Relaxed structures: ScNbPt2Sn2

Films of ScNbPt2Sn2 with (100) faces were cut to different thicknesses. Each has the bulk's composition, and bare surfaces. Indices refer to the conventional cell of the ordered crystal (Pmn21). On the cubic axes of the simpler crystal in which Sc and Nb aren't told apart, (100) is of the type {110}. The in-plane lattice was held at the bulk's, and all atoms relaxed.

The (100) surface of ScNbPt2Sn2 (Pmn21), 4.4 Å film, relaxed in PBEsol:
12
Lattice="8.8614 0 0 0 6.2597 0 0 0 15.2117" pbc="T T F"
Sn 5.571 2.944 6.281
Sn 1.084 3.174 6.366
Pt 3.409 4.726 6.545
Sc 1.103 0.001 6.617
Pt 7.671 4.727 6.615
Nb 5.543 6.217 6.82
Nb 3.319 3.087 8.391
Pt 1.191 1.597 8.596
Sc 7.759 3.131 8.595
Pt 5.452 1.596 8.666
Sn 7.778 0.044 8.846
Sn 3.29 6.074 8.931

The (100) surface of ScNbPt2Sn2 (Pmn21), 4.4 Å film, relaxed in r2SCAN:
12
Lattice="8.9131 0 0 0 6.2994 0 0 0 15.2117" pbc="T T F"
Sn 5.607 2.963 6.275
Sn 1.083 3.172 6.33
Pt 3.427 4.753 6.543
Sc 1.101 0 6.615
Pt 7.71 4.768 6.621
Nb 5.576 6.271 6.818
Nb 3.337 3.121 8.394
Pt 1.203 1.618 8.591
Sc 7.812 3.15 8.597
Pt 5.486 1.603 8.669
Sn 7.83 0.023 8.882
Sn 3.306 6.113 8.936

The (100) surface of ScNbPt2Sn2 (Pmn21), 6.6 Å film, relaxed in PBEsol:
18
Lattice="8.8614 0 0 0 6.2597 0 0 0 17.4235" pbc="T T F"
Sn 5.52 2.918 6.238
Sc 1.136 6.229 6.498
Sn 1.126 3.275 6.558
Pt 7.659 4.705 6.599
Nb 5.525 6.198 6.615
Pt 3.446 4.678 6.676
Sn 3.251 0.027 8.712
Sn 7.807 0.06 8.712
Pt 5.485 1.459 8.712
Pt 1.124 1.592 8.712
Nb 3.378 3.074 8.712
Sc 7.656 3.148 8.712
Pt 3.446 4.678 10.747
Pt 7.659 4.705 10.824
Nb 5.525 6.198 10.809
Sn 1.126 3.275 10.865
Sc 1.136 6.229 10.926
Sn 5.52 2.918 11.186

The (100) surface of ScNbPt2Sn2 (Pmn21), 6.6 Å film, relaxed in r2SCAN:
18
Lattice="8.9131 0 0 0 6.2994 0 0 0 17.4235" pbc="T T F"
Sn 5.549 2.937 6.234
Sn 1.13 3.295 6.526
Sc 1.147 6.273 6.479
Pt 7.702 4.74 6.606
Nb 5.548 6.238 6.591
Pt 3.461 4.709 6.677
Sn 3.27 0.024 8.712
Sn 7.86 0.072 8.712
Pt 5.517 1.451 8.712
Pt 1.146 1.605 8.712
Nb 3.4 3.081 8.712
Sc 7.711 3.164 8.712
Pt 3.461 4.709 10.746
Pt 7.702 4.74 10.817
Nb 5.548 6.238 10.832
Sn 1.13 3.295 10.897
Sc 1.147 6.273 10.944
Sn 5.549 2.937 11.19

The (100) surface of ScNbPt2Sn2 (Pmn21), 8.8 Å film, relaxed in PBEsol:
24
Lattice="8.8614 0 0 0 6.2597 0 0 0 19.6352" pbc="T T F"
Sn 5.538 2.925 6.249
Sn 1.131 3.286 6.536
Sc 1.155 6.227 6.52
Pt 7.671 4.727 6.6
Nb 5.531 6.207 6.627
Pt 3.45 4.684 6.703
Sn 7.81 0.044 8.738
Pt 5.484 1.459 8.698
Pt 1.169 1.596 8.684
Nb 3.351 3.062 8.691
Sc 7.726 3.133 8.65
Sn 3.28 6.228 8.798
Sn 5.582 3.099 10.837
Sn 1.051 3.174 10.897
Pt 3.377 4.589 10.937
Nb 5.511 6.192 10.945
Sc 1.135 0.003 10.985
Pt 7.692 4.726 10.951
Pt 5.412 1.554 12.933
Pt 1.191 1.597 13.035
Nb 3.33 3.077 13.008
Sn 7.731 0.156 13.099
Sc 7.706 3.097 13.115
Sn 3.323 6.055 13.387

The (100) surface of ScNbPt2Sn2 (Pmn21), 8.8 Å film, relaxed in r2SCAN:
24
Lattice="8.9131 0 0 0 6.2994 0 0 0 19.6352" pbc="T T F"
Sn 5.564 2.943 6.232
Sn 1.136 3.294 6.494
Sc 1.164 6.265 6.504
Pt 7.711 4.761 6.591
Nb 5.552 6.249 6.606
Pt 3.465 4.711 6.695
Sc 7.774 3.158 8.638
Sn 7.857 0.053 8.728
Pt 5.512 1.463 8.694
Pt 1.18 1.612 8.683
Nb 3.37 3.078 8.684
Sn 3.294 6.267 8.792
Sn 5.619 3.118 10.843
Sn 1.056 3.203 10.908
Pt 3.401 4.613 10.941
Sc 1.139 0.008 10.997
Pt 7.733 4.762 10.952
Nb 5.543 6.228 10.951
Pt 5.448 1.561 12.94
Pt 1.202 1.611 13.045
Nb 3.361 3.099 13.029
Sn 7.777 0.144 13.142
Sc 7.749 3.116 13.131
Sn 3.349 6.092 13.403
